Computed properties of Y2Sc2AlN5 (Imm2)

The starting structure is that of ScN (Fm-3m), with 2/5 of the Sc replaced by Y and 1/5 of the Sc replaced by Al in one ordered arrangement.

We optimised the atoms and lattice with plane-wave PBEsol in VASP, keeping the symmetry. We then ran SCAN (VASP) on the result. For comparison we relaxed it with the machine-learned potential PET-OMat-S.

Computing times, on virtual CPUs of a shared server
Method | k-points | One run
PBEsol (VASP) | 10×10×10 | 3.6 min on 4 CPUs
SCAN (VASP) | 10×10×10 | 6.2 min on 6 CPUs
PET-OMat-S | n/a | under 1 s on 1 CPU
One run is the wall time to compute the 10-atom cell from scratch, at fixed geometry with those k-points, plus any analysis of its bands, orbitals and charges, which differs between methods.

A machine-learned potential finds that this structure, once disturbed, distorts and gains at least 8 meV per atom.

The crystal is orthorhombic, Imm2 (No. 44), with a = 3.202 Å, b = 4.649 Å, c = 16.088 Å. Its sites are N 2b (0, 1/2, 0.0067), 2b (0, 1/2, 0.4133), 2b (1/2, 0, 0.2923), 2b (0, 1/2, 0.1945), 2b (1/2, 0, 0.0928); Al 2a (0, 0, 0.0042); Sc 2a (0, 0, 0.1929), 2a (0, 0, 0.5986); Y 2a (0, 0, 0.4056), 2a (0, 0, 0.7991). Y has 6 N at 2.28 to 2.44 Å; Sc has 6 N at 2.18 to 2.33 Å; Al has 6 N at 2.14 to 2.32 Å.

At 0 K, PET-OMat-S finds it unstable, with imaginary vibration at the zone centre (down to 228i cm⁻¹).

Method | Band gap (eV) | Formation energy (eV/atom) | Volume per atom (Å³)
PBEsol | 0.21 | −1.710 | 11.97
PET-OMat-S | n/a | −1.601 | 12.31
SCAN | 0.69 | n/a | n/a